Relaxed structures: Y6CoBiSb

Biaxial strain was applied to Y6CoBiSb in the (10-10) plane. Positive strain is tensile. The atoms and the rest of the lattice relaxed, so that the only stress is the imposed one.

Y6CoBiSb (P-6), +1% biaxial strain in the (10-10) plane, relaxed in r2SCAN (VASP):
{"group": "Pm", "cell": {"a": 8.272, "b": 4.159, "c": 8.273, "beta": 119.01}, "sites": [["Bi", "1b", 0.6676, 0.5, 0.3341], ["Co", "1a", 0.9861, 0, 0.9861], ["Sb", "1b", 0.3348, 0.5, 0.6682], ["Y", "1a", 0.009, 0, 0.6098], ["Y", "1a", 0.3986, 0, 0.4059], ["Y", "1a", 0.6022, 0, 0.9941], ["Y", "1b", 0.0029, 0.5, 0.2343], ["Y", "1b", 0.2333, 0.5, 0.0014], ["Y", "1b", 0.7656, 0.5, 0.7659]]}

Y6CoBiSb (P-6), +1% biaxial strain in the (10-10) plane, relaxed in PBEsol (VASP):
{"group": "Pm", "cell": {"a": 8.186, "b": 4.063, "c": 8.187, "beta": 119.06}, "sites": [["Bi", "1b", 0.3338, 0.5, 0.6668], ["Co", "1a", 0.9929, 0, 0.9931], ["Sb", "1b", 0.6672, 0.5, 0.3341], ["Y", "1a", 0.4049, 0, 0.3974], ["Y", "1a", 0.6067, 0, 0.0078], ["Y", "1a", 0.9927, 0, 0.5988], ["Y", "1b", 0.0002, 0.5, 0.2337], ["Y", "1b", 0.2345, 0.5, 0.0018], ["Y", "1b", 0.7671, 0.5, 0.7664]]}

Y6CoBiSb (P-6), +2% biaxial strain in the (10-10) plane, relaxed in r2SCAN (VASP):
{"group": "Pm", "cell": {"a": 8.243, "b": 4.2, "c": 8.245, "beta": 118.1}, "sites": [["Bi", "1b", 0.6673, 0.5, 0.3346], ["Co", "1a", 0.9801, 0, 0.98], ["Sb", "1b", 0.3359, 0.5, 0.6685], ["Y", "1a", 0.01, 0, 0.6119], ["Y", "1a", 0.4004, 0, 0.4077], ["Y", "1a", 0.604, 0, 0.995], ["Y", "1b", 0.0031, 0.5, 0.2347], ["Y", "1b", 0.2333, 0.5, 0.0016], ["Y", "1b", 0.7659, 0.5, 0.766]]}

Y6CoBiSb (P-6), +2% biaxial strain in the (10-10) plane, relaxed in PBEsol (VASP):
{"group": "Pm", "cell": {"a": 8.157, "b": 4.103, "c": 8.158, "beta": 118.15}, "sites": [["Bi", "1b", 0.3343, 0.5, 0.6666], ["Co", "1a", 0.9874, 0, 0.988], ["Sb", "1b", 0.6674, 0.5, 0.335], ["Y", "1a", 0.4065, 0, 0.3989], ["Y", "1a", 0.6084, 0, 0.0084], ["Y", "1a", 0.993, 0, 0.5998], ["Y", "1b", 0.0005, 0.5, 0.2338], ["Y", "1b", 0.2346, 0.5, 0.0022], ["Y", "1b", 0.7679, 0.5, 0.7673]]}

Y6CoBiSb (P-6), +3% biaxial strain in the (10-10) plane, relaxed in r2SCAN (VASP):
{"group": "Pm", "cell": {"a": 8.219, "b": 4.241, "c": 8.222, "beta": 117.23}, "sites": [["Bi", "1b", 0.6664, 0.5, 0.3353], ["Co", "1a", 0.9767, 0, 0.9766], ["Sb", "1b", 0.3371, 0.5, 0.6684], ["Y", "1a", 0.011, 0, 0.6134], ["Y", "1a", 0.4009, 0, 0.4084], ["Y", "1a", 0.6053, 0, 0.9955], ["Y", "1b", 0.0026, 0.5, 0.2348], ["Y", "1b", 0.2332, 0.5, 0.0011], ["Y", "1b", 0.7668, 0.5, 0.7665]]}

Y6CoBiSb (P-6), +3% biaxial strain in the (10-10) plane, relaxed in PBEsol (VASP):
{"group": "Pm", "cell": {"a": 8.131, "b": 4.143, "c": 8.132, "beta": 117.25}, "sites": [["Bi", "1b", 0.3349, 0.5, 0.6659], ["Co", "1a", 0.9835, 0, 0.9845], ["Sb", "1b", 0.6673, 0.5, 0.336], ["Y", "1a", 0.4075, 0, 0.3998], ["Y", "1a", 0.6098, 0, 0.0091], ["Y", "1a", 0.9933, 0, 0.6006], ["Y", "1b", 0.0004, 0.5, 0.2338], ["Y", "1b", 0.2346, 0.5, 0.0019], ["Y", "1b", 0.7687, 0.5, 0.7683]]}

Y6CoBiSb (P-6), +3% biaxial strain in the (10-10) plane, other dimensions held, relaxed in r2SCAN (VASP):
{"group": "Pm", "cell": {"a": 8.376, "b": 4.241, "c": 8.376, "beta": 118.52}, "sites": [["Bi", "1b", 0.6676, 0.5, 0.3345], ["Co", "1a", 0.9791, 0, 0.9789], ["Sb", "1b", 0.3358, 0.5, 0.669], ["Y", "1a", 0.0109, 0, 0.6131], ["Y", "1a", 0.4003, 0, 0.4084], ["Y", "1a", 0.6048, 0, 0.9947], ["Y", "1b", 0.0028, 0.5, 0.2332], ["Y", "1b", 0.2322, 0.5, 0.0019], ["Y", "1b", 0.7665, 0.5, 0.7663]]}

Y6CoBiSb (P-6), +3% biaxial strain in the (10-10) plane, other dimensions held, relaxed in PBEsol (VASP):
{"group": "Pm", "cell": {"a": 8.283, "b": 4.143, "c": 8.283, "beta": 118.52}, "sites": [["Bi", "1b", 0.6668, 0.5, 0.3342], ["Co", "1a", 0.9876, 0, 0.9867], ["Sb", "1b", 0.3349, 0.5, 0.6677], ["Y", "1a", 0.0093, 0, 0.6097], ["Y", "1a", 0.3989, 0, 0.4073], ["Y", "1a", 0.6004, 0, 0.9927], ["Y", "1b", 0.0017, 0.5, 0.2328], ["Y", "1b", 0.2323, 0.5, 0.0006], ["Y", "1b", 0.768, 0.5, 0.7683]]}
